Cd4ZnO5 (I4)

This crystal was modelled from Ca4ZnO5 (I4) by replacing Ca by Cd.

How was it computed?
The DFT code relaxed the cell in HSE06, with the DFT code's soft PAW datasets, plane waves to 420 eV, Gaussian smearing of 0.1 eV. A copy was also relaxed with r2SCAN and the machine-learned potential MACE-MPA-0.

Computing times, on virtual CPUs of a shared AMD EPYC server
Method | k-points | One run
HSE06 | 8×8×8 | 54 s on 12 CPUs
r2SCAN | 8×8×8 | 98 s on 1 CPU
r2SCAN (second run) | 8×8×8 | 56 s on 1 CPU
MACE-MPA-0 | n/a | under 1 s on 1 CPU
One run is the wall time to compute the 10-atom cell from scratch, at fixed geometry with those k-points, plus any analysis of its bands, orbitals and charges, which differs between methods.

What does the calculation predict?
Property | HSE06 | r2SCAN | MACE-MPA-0
Band gap (eV) | 1.05 | 0.21 | n/a
Formation energy (eV/atom) | −1.086 | −1.280 | −1.186
Volume per atom (Å³) | 12.43 | 12.41 | 12.94
Bulk modulus (GPa) | n/a | n/a | 121

In HSE06 the gap is indirect.

What has been measured?
The measured optical gap is 2.52 eV (Sui et al., 2015; on samples of about this composition whose sites are disordered; an optical onset is not the band gap), while HSE06 gives 1.05 eV.

What is known of its stability?
At 0 K, PBEsol in a DFT program finds no imaginary vibration at the zone centre.

Where are the atoms?
The crystal is tetragonal (I4). Its primitive cell in JSON:
{"lattice_angstrom": [[-2.3415, -5.1515, 0.0], [-2.3415, 5.1515, 0.0], [2.3415, 0.0, -5.1515]], "species": ["O", "O", "O", "O", "O", "Cd", "Cd", "Cd", "Cd", "Zn"], "fractional": [[0.9756, 0.9756, 0.0], [0.5851, 0.7798, 0.3719], [0.2132, 0.5851, 0.8052], [0.4079, 0.2132, 0.6281], [0.7798, 0.4079, 0.1948], [0.1, 0.2983, 0.3968], [0.7032, 0.1, 0.8016], [0.9015, 0.7032, 0.6032], [0.2983, 0.9015, 0.1984], [0.5201, 0.5201, 0.0]]}